Relaxed structures: MnFeCo2

In MnFeCo2, every Fe atom was replaced by Ni, Pd or Pt. Each began in the structure of MnFeCo2, and the atoms and the lattice relaxed within its symmetry.

MnPtCo2 (Cmm2), held on the lattice of MnFeCo2, spin-polarized, relaxed in PBE (VASP):
{"group": "Cmm2", "cell": {"a": 2.791, "b": 4.041, "c": 16.053}, "sites": [["Co", "2a", 0, 0, 0.508], ["Co", "2a", 0, 0, 0.7432], ["Co", "2b", 0, 0.5, 0.124], ["Co", "2b", 0, 0.5, 0.8592], ["Mn", "2b", 0, 0.5, 0.3908], ["Mn", "2b", 0, 0.5, 0.6253], ["Pt", "2a", 0, 0, 0.2575], ["Pt", "2a", 0, 0, 0.9921]]}
